Relaxed structures: Mg2Zn3Se4Te

Hydrostatic pressure was applied to Mg2Zn3Se4Te. The atoms and the lattice relaxed at each pressure.

Mg2Zn3Se4Te (Imm2), relaxed in r2SCAN (our DFT code):
{"group": "Imm2", "cell": {"a": 4.139, "b": 4.158, "c": 29.439}, "sites": [["Mg", "2b", 0, 0.5, 0.1961], ["Mg", "2b", 0, 0.5, 0.593], ["Se", "2a", 0, 0, 0.1448], ["Se", "2a", 0, 0, 0.3576], ["Se", "2a", 0, 0, 0.542], ["Se", "2a", 0, 0, 0.9497], ["Te", "2a", 0, 0, 0.7572], ["Zn", "2b", 0, 0.5, 0.4034], ["Zn", "2b", 0, 0.5, 0.8108], ["Zn", "2b", 0, 0.5, 0.9955]]}

Mg2Zn3Se4Te (Imm2), relaxed in LDA (VASP):
{"group": "Imm2", "cell": {"a": 4.072, "b": 4.095, "c": 29.093}, "sites": [["Mg", "2b", 0, 0.5, 0.1964], ["Mg", "2b", 0, 0.5, 0.5926], ["Se", "2a", 0, 0, 0.1448], ["Se", "2a", 0, 0, 0.3578], ["Se", "2a", 0, 0, 0.5412], ["Se", "2a", 0, 0, 0.9494], ["Te", "2a", 0, 0, 0.7581], ["Zn", "2b", 0, 0.5, 0.4034], ["Zn", "2b", 0, 0.5, 0.8113], ["Zn", "2b", 0, 0.5, 0.995]]}

Mg2Zn3Se4Te (Imm2), at 2 GPa, relaxed in r2SCAN (our DFT code):
{"group": "Imm2", "cell": {"a": 4.091, "b": 4.112, "c": 29.114}, "sites": [["Mg", "2b", 0, 0.5, 0.1959], ["Mg", "2b", 0, 0.5, 0.593], ["Se", "2a", 0, 0, 0.1447], ["Se", "2a", 0, 0, 0.3576], ["Se", "2a", 0, 0, 0.5421], ["Se", "2a", 0, 0, 0.9497], ["Te", "2a", 0, 0, 0.7571], ["Zn", "2b", 0, 0.5, 0.4034], ["Zn", "2b", 0, 0.5, 0.8109], ["Zn", "2b", 0, 0.5, 0.9956]]}

Mg2Zn3Se4Te (Imm2), at 2 GPa, relaxed in PBEsol (our DFT code):
{"group": "Imm2", "cell": {"a": 4.065, "b": 4.089, "c": 29.045}, "sites": [["Mg", "2b", 0, 0.5, 0.1963], ["Mg", "2b", 0, 0.5, 0.5927], ["Se", "2a", 0, 0, 0.1448], ["Se", "2a", 0, 0, 0.3577], ["Se", "2a", 0, 0, 0.5415], ["Se", "2a", 0, 0, 0.9495], ["Te", "2a", 0, 0, 0.7578], ["Zn", "2b", 0, 0.5, 0.4033], ["Zn", "2b", 0, 0.5, 0.8112], ["Zn", "2b", 0, 0.5, 0.9952]]}

Mg2Zn3Se4Te (Imm2), at 4 GPa, relaxed in r2SCAN (our DFT code):
{"group": "Imm2", "cell": {"a": 4.049, "b": 4.073, "c": 28.83}, "sites": [["Mg", "2b", 0, 0.5, 0.1958], ["Mg", "2b", 0, 0.5, 0.593], ["Se", "2a", 0, 0, 0.1447], ["Se", "2a", 0, 0, 0.3576], ["Se", "2a", 0, 0, 0.5423], ["Se", "2a", 0, 0, 0.9498], ["Te", "2a", 0, 0, 0.757], ["Zn", "2b", 0, 0.5, 0.4034], ["Zn", "2b", 0, 0.5, 0.8109], ["Zn", "2b", 0, 0.5, 0.9956]]}

Mg2Zn3Se4Te (Imm2), at 4 GPa, relaxed in PBEsol (our DFT code):
{"group": "Imm2", "cell": {"a": 4.022, "b": 4.049, "c": 28.764}, "sites": [["Mg", "2b", 0, 0.5, 0.1962], ["Mg", "2b", 0, 0.5, 0.5928], ["Se", "2a", 0, 0, 0.1448], ["Se", "2a", 0, 0, 0.3577], ["Se", "2a", 0, 0, 0.5416], ["Se", "2a", 0, 0, 0.9496], ["Te", "2a", 0, 0, 0.7576], ["Zn", "2b", 0, 0.5, 0.4033], ["Zn", "2b", 0, 0.5, 0.8112], ["Zn", "2b", 0, 0.5, 0.9952]]}

Mg2Zn3Se4Te (Imm2), at 6 GPa, relaxed in r2SCAN (our DFT code):
{"group": "Imm2", "cell": {"a": 4.013, "b": 4.038, "c": 28.579}, "sites": [["Mg", "2b", 0, 0.5, 0.1957], ["Mg", "2b", 0, 0.5, 0.5931], ["Se", "2a", 0, 0, 0.1447], ["Se", "2a", 0, 0, 0.3576], ["Se", "2a", 0, 0, 0.5424], ["Se", "2a", 0, 0, 0.9499], ["Te", "2a", 0, 0, 0.7569], ["Zn", "2b", 0, 0.5, 0.4034], ["Zn", "2b", 0, 0.5, 0.8109], ["Zn", "2b", 0, 0.5, 0.9957]]}

Mg2Zn3Se4Te (Imm2), at 6 GPa, relaxed in PBEsol (our DFT code):
{"group": "Imm2", "cell": {"a": 3.985, "b": 4.014, "c": 28.517}, "sites": [["Mg", "2b", 0, 0.5, 0.196], ["Mg", "2b", 0, 0.5, 0.5928], ["Se", "2a", 0, 0, 0.1448], ["Se", "2a", 0, 0, 0.3577], ["Se", "2a", 0, 0, 0.5418], ["Se", "2a", 0, 0, 0.9496], ["Te", "2a", 0, 0, 0.7575], ["Zn", "2b", 0, 0.5, 0.4033], ["Zn", "2b", 0, 0.5, 0.8112], ["Zn", "2b", 0, 0.5, 0.9953]]}

Mg2Zn3Se4Te (Imm2), at 8 GPa, relaxed in r2SCAN (our DFT code):
{"group": "Imm2", "cell": {"a": 3.979, "b": 4.007, "c": 28.353}, "sites": [["Mg", "2b", 0, 0.5, 0.1955], ["Mg", "2b", 0, 0.5, 0.5931], ["Se", "2a", 0, 0, 0.1447], ["Se", "2a", 0, 0, 0.3576], ["Se", "2a", 0, 0, 0.5425], ["Se", "2a", 0, 0, 0.9499], ["Te", "2a", 0, 0, 0.7567], ["Zn", "2b", 0, 0.5, 0.4034], ["Zn", "2b", 0, 0.5, 0.8108], ["Zn", "2b", 0, 0.5, 0.9958]]}

Mg2Zn3Se4Te (Imm2), at 8 GPa, relaxed in PBEsol (our DFT code):
{"group": "Imm2", "cell": {"a": 3.952, "b": 3.982, "c": 28.296}, "sites": [["Mg", "2a", 0, 0, 0.1959], ["Mg", "2a", 0, 0, 0.5929], ["Se", "2b", 0, 0.5, 0.1448], ["Se", "2b", 0, 0.5, 0.3577], ["Se", "2b", 0, 0.5, 0.5419], ["Se", "2b", 0, 0.5, 0.9497], ["Te", "2b", 0, 0.5, 0.7573], ["Zn", "2a", 0, 0, 0.4033], ["Zn", "2a", 0, 0, 0.8111], ["Zn", "2a", 0, 0, 0.9954]]}

Mg2Zn3Se4Te (Imm2), at 8 GPa, relaxed in LDA (VASP):
{"group": "Imm2", "cell": {"a": 3.923, "b": 3.953, "c": 28.108}, "sites": [["Mg", "2a", 0, 0, 0.1958], ["Mg", "2a", 0, 0, 0.5929], ["Se", "2b", 0, 0.5, 0.1447], ["Se", "2b", 0, 0.5, 0.3577], ["Se", "2b", 0, 0.5, 0.5419], ["Se", "2b", 0, 0.5, 0.9497], ["Te", "2b", 0, 0.5, 0.7574], ["Zn", "2a", 0, 0, 0.4034], ["Zn", "2a", 0, 0, 0.8112], ["Zn", "2a", 0, 0, 0.9954]]}
